Orthorhombic SrAg2Pt from first principles

This crystal was derived from SrMg2Pt (Cmcm) by replacing Mg by Ag.

Our DFT code relaxed the cell in r2SCAN, with our DFT code's soft PAW datasets, plane waves to 500 eV, Gaussian smearing of 0.1 eV. A copy was also relaxed with the hybrid HSE06 (our DFT code), PBEsol (our DFT code) and the machine-learned potential PET-OMat-S.

Computing times, on virtual CPUs of a shared Intel Xeon server
Method | k-points | One run
r2SCAN (our DFT code) | 9×9×5 | 2.6 min on 1 CPU
PBEsol (our DFT code) | 9×9×5 | 92 s on 1 CPU
v2-sregTM (VASP) | 9×9×5 | not given
r2SCAN+SOC (our DFT code) | 9×9×5 | 2.7 min on 4 CPUs
HSE06 (our DFT code) | 7×7×4 | 1.7 min on 6 CPUs
PET-OMat-S | n/a | under 1 s on 1 CPU
One run is the wall time to compute the 8-atom cell from scratch, at fixed geometry with those k-points, plus any analysis of its bands, orbitals and charges, which differs between methods.

HSE06 tends to make a metal's bands too wide and its moments too large, so a GGA is often nearer to measurement. The density of states is a broadened average over interpolated bands, and can be 20% or more from the value at the Fermi level itself.

The crystal is orthorhombic (Cmcm). Its primitive cell in fractional coordinates:
a, b, c = 5.627, 5.627, 7.523 Å; α, β, γ = 90°, 90°, 132.19°
Ag 0.6385 0.3615 0.0581
Ag 0.3615 0.6385 0.9419
Ag 0.3615 0.6385 0.5581
Ag 0.6385 0.3615 0.4419
Sr 0.9226 0.0774 0.25
Sr 0.0774 0.9226 0.75
Pt 0.2119 0.7881 0.25
Pt 0.7881 0.2119 0.75

Property | Method and value
Formation energy (eV/atom) | r2SCAN gives −0.376, HSE06 gives −0.364, PBEsol gives −0.304, PET-OMat-S gives −0.356
Volume per atom (Å³) | r2SCAN gives 22.06, HSE06 gives 22.62, PBEsol gives 21.37, PET-OMat-S gives 22.79
Bulk modulus (GPa) | PBEsol gives 72, PET-OMat-S gives 57
Density of states at E_F (states/eV per atom) | r2SCAN gives 0.31, HSE06 gives 0.28, PBEsol gives 0.34
Shear modulus (GPa) | PBEsol gives 25, PET-OMat-S gives 21
Debye temperature from elasticity (K) | PBEsol gives 195, PET-OMat-S gives 180
Highest phonon at Γ (cm⁻¹) | PBEsol gives 158, PET-OMat-S gives 146

It has no band gap in r2SCAN. It has none in HSE06 either.

At 0 K, PBEsol finds no imaginary vibration at the zone centre.